Computed properties of In2NaLiO2 (P4/mmm)

This crystal was derived from InCuO (Cmme; itself made from Cu2O by substitution) by replacing Cu by Li, then making a 1 + 1 superlattice of Li and Na (001) planes (on the ordered crystal's own axes).

Method
PBE: plane-wave DFT (Quantum ESPRESSO), gave the structure
MACE-MPA-0: machine-learned potential, relaxed for itself

Computing times, on virtual CPUs of a shared server
Method | k-points | One run
PBE (Quantum ESPRESSO) | 13×13×4 | 67 s on 6 CPUs
TPSS (VASP) | 13×13×4 | not given
MACE-MPA-0 | n/a | under 1 s on 1 CPU
One run is the wall time to compute the 6-atom cell from scratch, at fixed geometry with those k-points, plus any analysis of its bands, orbitals and charges, which differs between methods.

A machine-learned potential finds that this structure, once disturbed, distorts and gains at least 84 meV per atom. The density of states is a broadened average over interpolated bands, and can be 20% or more from the value at the Fermi level itself. A review of the runs doubts the density of states, as the k-mesh, or the interpolation on it, may be too coarse.

Properties
Property | Method and value
Formation energy (eV/atom) | PBE gives −0.972, MACE-MPA-0 gives −1.112
Volume per atom (Å³) | PBE gives 15.80, MACE-MPA-0 gives 15.39
Bulk modulus (GPa) | MACE-MPA-0 gives 69
Density of states within 0.4 eV of E_F (states/eV per atom) | PBE gives 0.21

It has no band gap in PBE, and the states at the Fermi level are mainly In p and O p.

Stability
At 0 K, MACE-MPA-0 finds it unstable, with imaginary vibration at the zone centre (down to 117i cm⁻¹).

Structure
The crystal is tetragonal (P4/mmm). Its primitive cell in extended XYZ format, in Å:
6
Lattice="3.2446 0 0 0 3.2446 0 0 0 9.0043" pbc="T T T"
O 0 1.622 2.251
O 0 1.622 6.753
Na 1.622 0 2.251
Li 1.622 0 6.753
In 0 1.622 8.979
In 0 1.622 4.527